Crystal record: AlVO4 (P-421m)

AlVO4 was derived from GaVO4 (P21212; itself made from GeO2 by substitution) by replacing Ga by Al.

How was it computed?
Structure relaxed by PBEsol in the program VASP. Also run on that structure: G0W0@PBEsol (VASP) and r2SCAN (GPAW). Relaxed separately: the machine-learned potential SevenNet-0.

Computing times, on virtual CPUs of a shared server
Method | k-points | One run
PBEsol (VASP) | 5×5×4 | not given
r2SCAN (GPAW) | 5×5×4 | 3.9 min on 2 CPUs
PBE0 (VASP) | 3×3×2 | not given
G0W0@PBEsol (VASP) | 2×2×2 | not given
SevenNet-0 | n/a | under 1 s on 1 CPU
One run is the wall time to compute the 12-atom cell from scratch, at fixed geometry with those k-points, plus any analysis of its bands, orbitals and charges, which differs between methods.

A machine-learned potential finds that this structure, once disturbed, distorts and gains at least 51 meV per atom. The G0W0@PBEsol k-mesh misses a band edge, which was reached by a step of 0.15 eV along the PBEsol bands. In PBEsol, the valence edge lies off the points of symmetry and was only roughly located, which at times puts the hole mass 10% or more off.

Where are the atoms?
The crystal is tetragonal, P-421m (No. 113), with a = 4.526 Å, c = 5.612 Å. Its sites are O 4e (0.213, 0.287, 0.613), 4e (0.200, 0.300, 0.138); V 2c (0, 1/2, 0.404); Al 2a (0, 0, 0). Al has 4 O at 1.81 Å; V has 6 O at 1.80 to 1.97 Å.

What does the calculation predict?
Property | Method and value
Band gap (eV) | PBEsol gives 0.91, G0W0@PBEsol gives 2.12, r2SCAN gives 1.19
Formation energy (eV/atom) | PBEsol gives −2.554
Volume per atom (Å³) | PBEsol gives 9.58, SevenNet-0 gives 9.91
Harmonic-mean electron mass (m_e) | PBEsol gives 1.436
Harmonic-mean hole mass (m_e) | PBEsol gives 2.67
Highest TO phonon at Γ (cm⁻¹) | PBEsol gives 851, SevenNet-0 gives 895

In PBEsol the gap is indirect; the valence edge is mainly O p; the conduction edge is mainly V d. The hybrid PBE0 in the program VASP disagrees on the band gap, giving 2.85 eV.

What is known of its stability?
At 0 K, PBEsol finds it unstable, with imaginary vibration at the zone centre (down to 299i cm⁻¹).